Relaxed structures: MgZn2S2Te

In MgZn2S2Te, one Mg atom in 5 was replaced by Li, Ca or Cu. All runs used one cell of 30 atoms, in which the atoms and the lattice relaxed.

Li substituting for Mg in MgZn2S2Te (Imm2), 1 in 5, relaxed in r2SCAN:
30
Lattice="7.789 -4.07 0 -3.8974 -8.1453 0 5.8432 2.0376 -8.7933" pbc="T T T"
Te 7.958 -10.181 -7.173
Te 3.723 -6.104 -7.173
Te 7.683 -6.106 -7.181
Te 3.895 -2.035 -7.171
Te 7.895 -2.034 -7.181
Zn 7.787 -8.157 -5.561
Zn 3.894 -8.128 -5.561
Zn 3.9 -4.081 -5.552
Zn 3.889 0.011 -5.552
Zn 7.789 -4.07 -5.548
S 1.945 -8.145 -4.233
S 5.84 -8.143 -4.249
S 1.947 -4.071 -4.233
S 5.842 -4.066 -4.227
S 9.736 -4.074 -4.227
Zn 5.798 -10.163 -2.99
Zn 1.946 -6.108 -3
Zn 5.883 -6.123 -2.99
Zn 1.911 -2.049 -2.983
Zn 5.878 -2.021 -2.983
S 3.89 -10.158 -1.665
S -0.012 -6.109 -1.673
S 3.904 -6.106 -1.673
S 0.002 -2.057 -1.665
S 3.895 -2.035 -1.679
Li 7.789 -4.07 -0.505
Mg 3.857 -8.154 -0.312
Mg -0.134 -8.148 -0.332
Mg 0.035 -4.061 -0.312
Mg 4.026 -4.068 -0.332

Li substituting for Mg in MgZn2S2Te (Imm2), 1 in 5, relaxed in PBEsol:
30
Lattice="7.7142 -4.0418 0 -3.8611 -8.0911 0 5.7877 2.0246 -8.7708" pbc="T T T"
Te 7.599 -6.065 -7.151
Te 7.83 -2.019 -7.151
Te 7.901 -10.114 -7.148
Te 3.666 -6.061 -7.148
Te 3.857 -2.021 -7.141
Zn 3.857 -8.072 -5.546
Zn 7.71 -8.103 -5.546
Zn 3.863 -4.054 -5.534
Zn 7.714 -4.042 -5.531
Zn 3.851 0.013 -5.534
S 1.927 -8.091 -4.223
S 5.784 -8.087 -4.238
S 1.926 -4.042 -4.223
S 5.786 -4.039 -4.215
S 9.643 -4.045 -4.215
Zn 5.742 -10.093 -2.987
Zn 1.927 -6.066 -2.999
Zn 5.826 -6.082 -2.987
Zn 1.892 -2.036 -2.98
Zn 5.822 -2.006 -2.98
S 3.852 -10.101 -1.662
S -0.013 -6.067 -1.681
S 3.866 -6.066 -1.681
S 0.001 -2.032 -1.662
S 3.857 -2.021 -1.688
Li 7.714 -4.042 -0.504
Mg -0.147 -8.092 -0.331
Mg 3.813 -8.101 -0.31
Mg 0.04 -4.032 -0.31
Mg 4 -4.041 -0.331

Ca substituting for Mg in MgZn2S2Te (Imm2), 1 in 5, relaxed in r2SCAN:
30
Lattice="8.0715 -4.1304 0 -4.0367 -8.2627 0 6.0541 2.0661 -8.6292" pbc="T T T"
Te 4.067 -6.191 -6.991
Te 8.091 -6.175 -7.041
Te 4.036 -2.065 -7.011
Te 8.052 -2.085 -7.041
Te 12.076 -2.07 -6.991
Zn 4.016 -8.278 -5.462
Zn 8.09 -8.245 -5.462
Zn 4.085 -4.133 -5.419
Zn 8.071 -4.13 -5.42
Zn 3.987 0.002 -5.419
S 6.053 -8.262 -4.22
S 1.989 -8.23 -4.186
S 2.046 -4.163 -4.186
S 6.085 -4.113 -4.097
S 10.058 -4.148 -4.097
Zn 6.074 -10.275 -2.973
Zn 6.032 -6.249 -2.973
Zn 2.032 -2.141 -2.957
Zn 6.039 -1.99 -2.957
Zn 2.017 -6.197 -2.941
S 4.042 -10.057 -1.767
S -0.007 -2.336 -1.767
S -0.005 -6.265 -1.661
S 4.04 -6.129 -1.661
S 4.036 -2.065 -1.649
Ca 8.071 -4.13 -0.492
Mg 0.009 -8.292 -0.253
Mg 4.054 -8.141 -0.26
Mg -0.019 -4.252 -0.26
Mg 4.025 -4.101 -0.253

Ca substituting for Mg in MgZn2S2Te (Imm2), 1 in 5, relaxed in PBEsol:
30
Lattice="7.9943 -4.1002 0 -3.9987 -8.2033 0 5.9965 2.0515 -8.6124" pbc="T T T"
Te 4.006 -6.145 -6.972
Te 8.008 -6.129 -7.014
Te 3.997 -2.05 -6.982
Te 7.981 -2.071 -7.014
Te 11.982 -2.056 -6.972
Zn 3.977 -8.217 -5.447
Zn 8.013 -8.187 -5.447
Zn 4.045 -4.105 -5.402
Zn 7.994 -4.1 -5.403
Zn 3.949 0.004 -5.402
S 1.971 -8.171 -4.178
S 5.995 -8.202 -4.215
S 2.025 -4.132 -4.178
S 6.025 -4.084 -4.093
S 9.964 -4.116 -4.093
Zn 6.015 -10.202 -2.971
Zn 5.975 -6.202 -2.971
Zn 2.013 -2.122 -2.954
Zn 5.981 -1.979 -2.954
Zn 1.998 -6.152 -2.938
S 4.003 -9.986 -1.77
S -0.008 -2.317 -1.77
S -0.006 -6.222 -1.67
S 4.002 -6.082 -1.67
S 3.997 -2.05 -1.658
Ca 7.994 -4.1 -0.5
Mg 4.014 -8.079 -0.256
Mg -0.018 -4.225 -0.256
Mg 0.001 -8.234 -0.249
Mg 3.995 -4.069 -0.249

Cu substituting for Mg in MgZn2S2Te (Imm2), 1 in 5, relaxed in r2SCAN:
30
Lattice="7.828 -4.0589 0 -3.9141 -8.1179 0 5.8711 2.0295 -8.7071" pbc="T T T"
Te 3.748 -6.085 -7.157
Te 11.908 -2.033 -7.157
Te 7.711 -6.097 -7.127
Te 3.914 -2.029 -7.122
Te 7.945 -2.021 -7.127
Zn 3.918 -8.098 -5.513
Zn 7.824 -8.138 -5.513
Zn 3.896 -4.066 -5.512
Zn 7.828 -4.059 -5.514
Zn 3.932 0.007 -5.512
S 1.97 -8.132 -4.186
S 5.871 -8.118 -4.194
S 5.864 -4.067 -4.211
S 9.792 -4.051 -4.211
S 1.944 -4.045 -4.186
Zn 1.957 -6.088 -2.97
Zn 5.82 -10.15 -2.945
Zn 5.922 -6.086 -2.945
Zn 5.914 -2.051 -2.948
Zn 1.914 -2.007 -2.948
S -0.01 -6.052 -1.662
S 3.924 -6.125 -1.662
S 3.914 -2.029 -1.679
S 3.908 -10.241 -1.599
S 0.006 -1.936 -1.599
Mg -0.129 -8.105 -0.357
Mg 4.043 -4.072 -0.357
Mg 3.87 -8.18 -0.304
Cu 7.828 -4.059 -0.319
Mg 0.044 -3.997 -0.304

Cu substituting for Mg in MgZn2S2Te (Imm2), 1 in 5, relaxed in PBEsol:
30
Lattice="7.7441 -4.0319 0 -3.8725 -8.0645 0 5.8083 2.0163 -8.6891" pbc="T T T"
Te 7.611 -6.057 -7.101
Te 3.685 -6.044 -7.133
Te 3.872 -2.016 -7.096
Te 7.878 -2.007 -7.101
Te 11.803 -2.02 -7.133
Zn 7.738 -8.087 -5.5
Zn 3.878 -8.041 -5.5
Zn 3.854 -4.041 -5.497
Zn 7.744 -4.032 -5.5
Zn 3.89 0.009 -5.497
S 1.951 -8.08 -4.176
S 5.808 -8.064 -4.182
S 1.921 -4.016 -4.176
S 5.801 -4.041 -4.201
S 9.688 -4.023 -4.201
Zn 1.936 -6.048 -2.97
Zn 5.756 -10.082 -2.942
Zn 5.86 -6.046 -2.942
Zn 1.891 -1.994 -2.945
Zn 5.853 -2.038 -2.945
S 3.882 -6.092 -1.668
S -0.01 -6.005 -1.668
S 3.872 -2.016 -1.685
S 3.866 -10.193 -1.593
S 0.006 -1.904 -1.593
Mg -0.15 -8.048 -0.362
Mg 4.022 -4.048 -0.362
Mg 3.819 -8.134 -0.302
Mg 0.052 -3.962 -0.302
Cu 7.744 -4.032 -0.341
